Li5Cd4 (P-3m1)

This crystal was derived from Li5In4 (P-3m1) by replacing In by Cd.

Method
The geometry is from r2SCAN (our DFT code, 500 eV cutoff) under symmetry constraints. Values from PBEsol (our DFT code) and the machine-learned potential MACE-MPA-0 follow a separate relaxation.

Computing times, on virtual CPUs of a shared AMD EPYC server
Method | k-points | One run
r2SCAN (our DFT code) | 8×8×4 | 44 s on 1 CPU
PBEsol (our DFT code) | 8×8×4 | 23 s on 1 CPU
SCAN+rVV10 (VASP) | 8×8×4 | not given
HSE06 (our DFT code) | 8×8×4 | 40 s on 6 CPUs
MACE-MPA-0 | n/a | under 1 s on 1 CPU
One run is the wall time to compute the 9-atom cell from scratch, at fixed geometry with those k-points, plus any analysis of its bands, orbitals and charges, which differs between methods.

The resistivity is only the part that phonons cause in a perfect, ordered crystal, by the Boltzmann equation with harmonic phonons and no thermal expansion. In tests, half of 74 compounds measured 1.1 to 2 times r2SCAN's value, or 1.2 to 2.1 times PBEsol's, in part from their defects. A quarter measured more, carbides often several times as much, and a few about a third less than was computed. The mean over directions is the inverse of the mean conductivity, and is near a polycrystal's value. The density of states is a broadened average over interpolated bands, and can be 20% or more from the value at the Fermi level itself.

Properties
Property | r2SCAN | PBEsol | MACE-MPA-0
Formation energy (eV/atom) | −0.243 | −0.246 | −0.247
Volume per atom (Å³) | 18.43 | 17.84 | 18.92
Resistivity from phonons at 300 K (mean over directions), in μΩ cm | 12.4 | 12.1 | n/a
Bulk modulus (GPa) | n/a | 36 | 28
Density of states at E_F (states/eV per atom) | 0.35 | 0.37 | n/a

It has no band gap in r2SCAN. It has none in HSE06 either.

Stability
At 0 K, r2SCAN finds no imaginary vibration in a supercell of 162 atoms.

Structure
The crystal is trigonal (P-3m1). Its primitive cell in POSCAR format:
Li5Cd4
1.0
4.7117 0 0
-2.3558 4.0804 0
0 0 8.6275
Li Cd
5 4
Direct
0 0 0
0.3333 0.6667 0.1252
0.6667 0.3333 0.8748
0.3333 0.6667 0.4529
0.6667 0.3333 0.5471
0 0 0.3319
0 0 0.6681
0.3333 0.6667 0.7881
0.6667 0.3333 0.2119